Relaxed structures: Y3Al2

One point defect at a time was put into Y3Al2: Al vacancy; Y vacancy (6-fold site); Al-on-Y antisite (6-fold site). The perfect cell has 30 atoms. Its lattice was held, and the atoms relaxed.

Y3Al2 (P4/mbm), relaxed in r2SCAN:
{"group": "P4/mbm", "cell": {"a": 7.959, "c": 4.237}, "sites": [["Al", "4g", 0.1181, 0.3819, 0], ["Y", "2a", 0, 0, 0], ["Y", "4h", 0.1762, 0.6762, 0.5]]}

Y3Al2 (P4/mbm), relaxed in PBEsol:
{"group": "P4/mbm", "cell": {"a": 7.801, "c": 4.254}, "sites": [["Al", "4g", 0.1196, 0.3804, 0], ["Y", "2a", 0, 0, 0], ["Y", "4h", 0.1749, 0.6749, 0.5]]}

Y3Al2 (P4/mbm), relaxed in r2SCAN+D3(BJ)-ATM:
{"group": "P4/mbm", "cell": {"a": 8.07, "c": 4.053}, "sites": [["Al", "4g", 0.1176, 0.3824, 0], ["Y", "2a", 0, 0, 0], ["Y", "4h", 0.1774, 0.6774, 0.5]]}

A neutral Al vacancy in Y3Al2 (P4/mbm), 30-atom cell, relaxed in r2SCAN:
{"group": "Amm2", "cell": {"a": 12.711, "b": 11.256, "c": 11.256}, "sites": [["Al", "2a", 0, 0, 0.1167], ["Al", "4c", 0.3297, 0, 0.8824], ["Al", "4c", 0.3338, 0, 0.119], ["Al", "4d", 0, 0.1181, 0.5011], ["Al", "8f", 0.3329, 0.1183, 0.5006], ["Y", "2b", 0.5, 0, 0.325], ["Y", "2b", 0.5, 0, 0.6766], ["Y", "4c", 0.1665, 0, 0.6743], ["Y", "4c", 0.1682, 0, 0.3238], ["Y", "4d", 0, 0.2385, 0.2441], ["Y", "4e", 0.5, 0.1759, 0.0003], ["Y", "8f", 0.1667, 0.1768, 0.0011], ["Y", "8f", 0.3324, 0.2477, 0.7511]]}

A neutral Al vacancy in Y3Al2 (P4/mbm), 30-atom cell, relaxed in PBEsol:
{"group": "Amm2", "cell": {"a": 12.763, "b": 11.032, "c": 11.032}, "sites": [["Al", "2a", 0, 0, 0.1147], ["Al", "4c", 0.331, 0, 0.8811], ["Al", "4c", 0.3334, 0, 0.1206], ["Al", "4d", 0, 0.1195, 0.5007], ["Al", "8f", 0.3322, 0.1197, 0.5005], ["Y", "2b", 0.5, 0, 0.3263], ["Y", "2b", 0.5, 0, 0.6748], ["Y", "4c", 0.1655, 0, 0.6746], ["Y", "4c", 0.1673, 0, 0.3242], ["Y", "4d", 0, 0.2408, 0.2448], ["Y", "4e", 0.5, 0.175, 0.001], ["Y", "8f", 0.1662, 0.1755, 0.0007], ["Y", "8f", 0.3321, 0.2479, 0.7512]]}

A neutral Al vacancy in Y3Al2 (P4/mbm), 30-atom cell, relaxed in r2SCAN+D3(BJ)-ATM:
{"group": "Amm2", "cell": {"a": 12.159, "b": 11.413, "c": 11.413}, "sites": [["Al", "2a", 0, 0, 0.1209], ["Al", "4c", 0.3355, 0, 0.8821], ["Al", "4c", 0.3388, 0, 0.1176], ["Al", "4d", 0, 0.1183, 0.5025], ["Al", "8f", 0.324, 0.1181, 0.5032], ["Y", "2b", 0.5, 0, 0.3297], ["Y", "2b", 0.5, 0, 0.673], ["Y", "4c", 0.1591, 0, 0.6857], ["Y", "4c", 0.1677, 0, 0.3229], ["Y", "4d", 0, 0.2357, 0.2412], ["Y", "4e", 0.5, 0.1823, 0.9996], ["Y", "8f", 0.1631, 0.171, 0.9947], ["Y", "8f", 0.3307, 0.2483, 0.7502]]}

A neutral Y vacancy (6-fold site) in Y3Al2 (P4/mbm), 30-atom cell, relaxed in r2SCAN:
{"group": "Amm2", "cell": {"a": 12.711, "b": 11.256, "c": 11.256}, "sites": [["Al", "2b", 0.5, 0, 0.1191], ["Al", "2b", 0.5, 0, 0.8844], ["Al", "4c", 0.1669, 0, 0.1211], ["Al", "4c", 0.1684, 0, 0.8856], ["Al", "4e", 0.5, 0.1187, 0.5011], ["Al", "8f", 0.1642, 0.1187, 0.4956], ["Y", "2a", 0, 0, 0.3201], ["Y", "4c", 0.3313, 0, 0.3223], ["Y", "4c", 0.3347, 0, 0.6751], ["Y", "4d", 0, 0.1689, 0.0016], ["Y", "4e", 0.5, 0.2498, 0.7528], ["Y", "8f", 0.1588, 0.2404, 0.747], ["Y", "8f", 0.3306, 0.1776, 0.0029]]}

A neutral Y vacancy (6-fold site) in Y3Al2 (P4/mbm), 30-atom cell, relaxed in PBEsol:
{"group": "Amm2", "cell": {"a": 12.763, "b": 11.032, "c": 11.032}, "sites": [["Al", "2b", 0.5, 0, 0.1216], ["Al", "2b", 0.5, 0, 0.884], ["Al", "4c", 0.1668, 0, 0.1243], ["Al", "4c", 0.1705, 0, 0.8855], ["Al", "4e", 0.5, 0.1201, 0.5015], ["Al", "8f", 0.1637, 0.1204, 0.4933], ["Y", "2a", 0, 0, 0.3221], ["Y", "4c", 0.332, 0, 0.3234], ["Y", "4c", 0.334, 0, 0.6732], ["Y", "4d", 0, 0.1663, 0.0011], ["Y", "4e", 0.5, 0.249, 0.7537], ["Y", "8f", 0.1548, 0.238, 0.7453], ["Y", "8f", 0.3309, 0.177, 0.0044]]}

A neutral Y vacancy (6-fold site) in Y3Al2 (P4/mbm), 30-atom cell, relaxed in r2SCAN+D3(BJ)-ATM:
{"group": "Amm2", "cell": {"a": 12.159, "b": 11.413, "c": 11.413}, "sites": [["Al", "2b", 0.5, 0, 0.1208], ["Al", "2b", 0.5, 0, 0.8846], ["Al", "4c", 0.1841, 0, 0.8843], ["Al", "4c", 0.1846, 0, 0.1183], ["Al", "4e", 0.5, 0.117, 0.5015], ["Al", "8f", 0.1291, 0.1177, 0.5004], ["Y", "2a", 0, 0, 0.298], ["Y", "4c", 0.3206, 0, 0.3377], ["Y", "4c", 0.3325, 0, 0.6705], ["Y", "4d", 0, 0.1551, 0.0024], ["Y", "4e", 0.5, 0.2466, 0.2521], ["Y", "8f", 0.1558, 0.2409, 0.7457], ["Y", "8f", 0.33, 0.1879, 0.0009]]}

A neutral Al-on-Y antisite (6-fold site) in Y3Al2 (P4/mbm), 30-atom cell, relaxed in r2SCAN:
{"group": "Amm2", "cell": {"a": 12.711, "b": 11.256, "c": 11.256}, "sites": [["Al", "2a", 0, 0, 0.6364], ["Al", "2b", 0.5, 0, 0.1197], ["Al", "2b", 0.5, 0, 0.8854], ["Al", "4c", 0.1602, 0, 0.8832], ["Al", "4c", 0.1609, 0, 0.1204], ["Al", "4e", 0.5, 0.1191, 0.5019], ["Al", "8f", 0.1674, 0.1168, 0.4994], ["Y", "2a", 0, 0, 0.3264], ["Y", "4c", 0.3313, 0, 0.3221], ["Y", "4c", 0.336, 0, 0.678], ["Y", "4d", 0, 0.1809, 0.0063], ["Y", "4e", 0.5, 0.2493, 0.2541], ["Y", "8f", 0.1571, 0.2406, 0.7484], ["Y", "8f", 0.3284, 0.1758, 0.0023]]}

A neutral Al-on-Y antisite (6-fold site) in Y3Al2 (P4/mbm), 30-atom cell, relaxed in PBEsol:
{"group": "Amm2", "cell": {"a": 12.763, "b": 11.032, "c": 11.032}, "sites": [["Al", "2a", 0, 0, 0.6567], ["Al", "2b", 0.5, 0, 0.1209], ["Al", "2b", 0.5, 0, 0.8835], ["Al", "4c", 0.1602, 0, 0.1213], ["Al", "4c", 0.1611, 0, 0.8798], ["Al", "4e", 0.5, 0.1203, 0.5015], ["Al", "8f", 0.1672, 0.1189, 0.499], ["Y", "2a", 0, 0, 0.3306], ["Y", "4c", 0.331, 0, 0.3228], ["Y", "4c", 0.3351, 0, 0.6764], ["Y", "4d", 0, 0.1783, 0.0022], ["Y", "4e", 0.5, 0.2495, 0.2533], ["Y", "8f", 0.1552, 0.2427, 0.7476], ["Y", "8f", 0.3285, 0.1748, 0.0018]]}

A neutral Al-on-Y antisite (6-fold site) in Y3Al2 (P4/mbm), 30-atom cell, relaxed in r2SCAN+D3(BJ)-ATM:
{"group": "Amm2", "cell": {"a": 12.159, "b": 11.413, "c": 11.413}, "sites": [["Al", "2a", 0, 0, 0.6334], ["Al", "2b", 0.5, 0, 0.1169], ["Al", "2b", 0.5, 0, 0.8847], ["Al", "4c", 0.1224, 0, 0.8747], ["Al", "4c", 0.1422, 0, 0.1213], ["Al", "4e", 0.5, 0.1204, 0.5016], ["Al", "8f", 0.1782, 0.1149, 0.5013], ["Y", "2a", 0, 0, 0.3374], ["Y", "4c", 0.3312, 0, 0.3163], ["Y", "4c", 0.3342, 0, 0.6844], ["Y", "4d", 0, 0.1964, 0.0112], ["Y", "4e", 0.5, 0.2499, 0.7537], ["Y", "8f", 0.1567, 0.242, 0.7499], ["Y", "8f", 0.3213, 0.1684, 0.9991]]}
